Relaxed structures: HfTaSnS6

One point defect at a time was put into HfTaSnS6: S vacancy (site 1 of 6); S vacancy (site 5 of 6); Ta vacancy. The perfect cell has 36 atoms. Its lattice was held, and the atoms relaxed.

A neutral S vacancy (site 1 of 6) in HfTaSnS6 (P3m1), 36-atom cell, relaxed in r2SCAN+D3(BJ):
{"group": "P3m1", "cell": {"a": 7.106, "c": 17.72}, "sites": [["Hf", "1b", "1/3", "2/3", 0.0022], ["Hf", "3d", 0.3312, 0.1656, 0.0037], ["S", "1a", 0, 0, 0.2514], ["S", "1a", 0, 0, 0.5801], ["S", "1c", "2/3", "1/3", 0.0855], ["S", "1c", "2/3", "1/3", 0.4133], ["S", "1c", "2/3", "1/3", 0.7493], ["S", "3d", 0, 0.5, 0.2514], ["S", "3d", 0.0008, 0.5004, 0.5805], ["S", "3d", 0.1659, 0.3317, 0.7499], ["S", "3d", 0.1667, 0.3334, 0.4134], ["S", "3d", 0.1677, 0.3354, 0.085], ["S", "3d", 0.5014, 0.0028, 0.9195], ["Sn", "1b", "1/3", "2/3", 0.6657], ["Sn", "3d", 0.3333, 0.1666, 0.6647], ["Ta", "1b", "1/3", "2/3", 0.3324], ["Ta", "3d", 0.3333, 0.1666, 0.3325]]}

A neutral S vacancy (site 1 of 6) in HfTaSnS6 (P3m1), 36-atom cell, relaxed in rVV10:
{"group": "P3m1", "cell": {"a": 7.213, "c": 17.624}, "sites": [["Hf", "1b", "1/3", "2/3", 0.0004], ["Hf", "3d", 0.3338, 0.1669, 0.0036], ["S", "1a", 0, 0, 0.2501], ["S", "1a", 0, 0, 0.5779], ["S", "1c", "2/3", "1/3", 0.0858], ["S", "1c", "2/3", "1/3", 0.4147], ["S", "1c", "2/3", "1/3", 0.752], ["S", "3d", 0.0009, 0.5004, 0.5784], ["S", "3d", 0.1654, 0.3309, 0.7529], ["S", "3d", 0.1667, 0.3334, 0.4148], ["S", "3d", 0.1668, 0.3337, 0.0854], ["S", "3d", 0.5, 0, 0.25], ["S", "3d", 0.5013, 0.0026, 0.9177], ["Sn", "1b", "1/3", "2/3", 0.6665], ["Sn", "3d", 0.3332, 0.1666, 0.6651], ["Ta", "1b", "1/3", "2/3", 0.3323], ["Ta", "3d", 0.3329, 0.1665, 0.3326]]}

A neutral S vacancy (site 5 of 6) in HfTaSnS6 (P3m1), 36-atom cell, relaxed in r2SCAN+D3(BJ):
{"group": "P3m1", "cell": {"a": 7.106, "c": 17.72}, "sites": [["Hf", "1b", "1/3", "2/3", 0.0027], ["Hf", "3d", 0.3335, 0.1667, 0.0022], ["S", "1a", 0, 0, 0.5803], ["S", "1a", 0, 0, 0.9194], ["S", "1c", "2/3", "1/3", 0.0852], ["S", "1c", "2/3", "1/3", 0.4336], ["S", "1c", "2/3", "1/3", 0.7496], ["S", "3d", 0.0005, 0.5002, 0.9195], ["S", "3d", 0.0025, 0.5013, 0.2482], ["S", "3d", 0.0031, 0.5015, 0.5814], ["S", "3d", 0.1611, 0.3223, 0.403], ["S", "3d", 0.1657, 0.3314, 0.7504], ["S", "3d", 0.1664, 0.3327, 0.0854], ["Sn", "1b", "1/3", "2/3", 0.6673], ["Sn", "3d", 0.3331, 0.1666, 0.6651], ["Ta", "1b", "1/3", "2/3", 0.3356], ["Ta", "3d", 0.4011, 0.2005, 0.3368]]}

A neutral S vacancy (site 5 of 6) in HfTaSnS6 (P3m1), 36-atom cell, relaxed in rVV10:
{"group": "P3m1", "cell": {"a": 7.213, "c": 17.624}, "sites": [["Hf", "1b", "1/3", "2/3", 0.003], ["Hf", "3d", 0.3335, 0.1667, 0.0023], ["S", "1a", 0, 0, 0.5773], ["S", "1a", 0, 0, 0.9184], ["S", "1c", "2/3", "1/3", 0.0865], ["S", "1c", "2/3", "1/3", 0.4354], ["S", "1c", "2/3", "1/3", 0.7516], ["S", "3d", 0.0006, 0.5003, 0.9185], ["S", "3d", 0.0019, 0.5009, 0.2469], ["S", "3d", 0.0043, 0.5022, 0.5789], ["S", "3d", 0.1602, 0.3205, 0.4034], ["S", "3d", 0.1654, 0.3307, 0.7528], ["S", "3d", 0.1663, 0.3325, 0.0868], ["Sn", "1b", "1/3", "2/3", 0.668], ["Sn", "3d", 0.3331, 0.1666, 0.6647], ["Ta", "1b", "1/3", "2/3", 0.3358], ["Ta", "3d", 0.4, 0.2, 0.3369]]}

A neutral Ta vacancy in HfTaSnS6 (P3m1), 36-atom cell, relaxed in r2SCAN+D3(BJ):
{"group": "P3m1", "cell": {"a": 7.106, "c": 17.72}, "sites": [["Hf", "1a", 0, 0, 0.0037], ["Hf", "3d", 0.0002, 0.5001, 0.0036], ["S", "1b", "1/3", "2/3", 0.0864], ["S", "1b", "1/3", "2/3", 0.4146], ["S", "1b", "1/3", "2/3", 0.7485], ["S", "1c", "2/3", "1/3", 0.25], ["S", "1c", "2/3", "1/3", 0.5793], ["S", "1c", "2/3", "1/3", 0.9206], ["S", "3d", 0.1665, 0.3331, 0.5794], ["S", "3d", 0.1666, 0.3331, 0.9207], ["S", "3d", 0.174, 0.348, 0.2565], ["S", "3d", 0.3332, 0.1666, 0.7486], ["S", "3d", 0.3332, 0.1666, 0.0867], ["S", "3d", 0.3476, 0.1738, 0.4081], ["Sn", "1a", 0, 0, 0.664], ["Sn", "3d", 0.5001, 0.0002, 0.664], ["Ta", "3d", 0.5001, 0.0002, 0.3324]]}

A neutral Ta vacancy in HfTaSnS6 (P3m1), 36-atom cell, relaxed in rVV10:
{"group": "P3m1", "cell": {"a": 7.213, "c": 17.624}, "sites": [["Hf", "1a", 0, 0, 0.0038], ["Hf", "3d", 0.0002, 0.5001, 0.0037], ["S", "1b", "1/3", "2/3", 0.0877], ["S", "1b", "1/3", "2/3", 0.4161], ["S", "1b", "1/3", "2/3", 0.7506], ["S", "1c", "2/3", "1/3", 0.2488], ["S", "1c", "2/3", "1/3", 0.5764], ["S", "1c", "2/3", "1/3", 0.9195], ["S", "3d", 0.1664, 0.3327, 0.5767], ["S", "3d", 0.1665, 0.3331, 0.9196], ["S", "3d", 0.1736, 0.3471, 0.2558], ["S", "3d", 0.3332, 0.1666, 0.088], ["S", "3d", 0.3334, 0.1667, 0.7509], ["S", "3d", 0.3475, 0.1737, 0.4093], ["Sn", "1a", 0, 0, 0.6639], ["Sn", "3d", 0.5001, 0.0002, 0.6636], ["Ta", "3d", 0.5001, 0.0002, 0.3325]]}
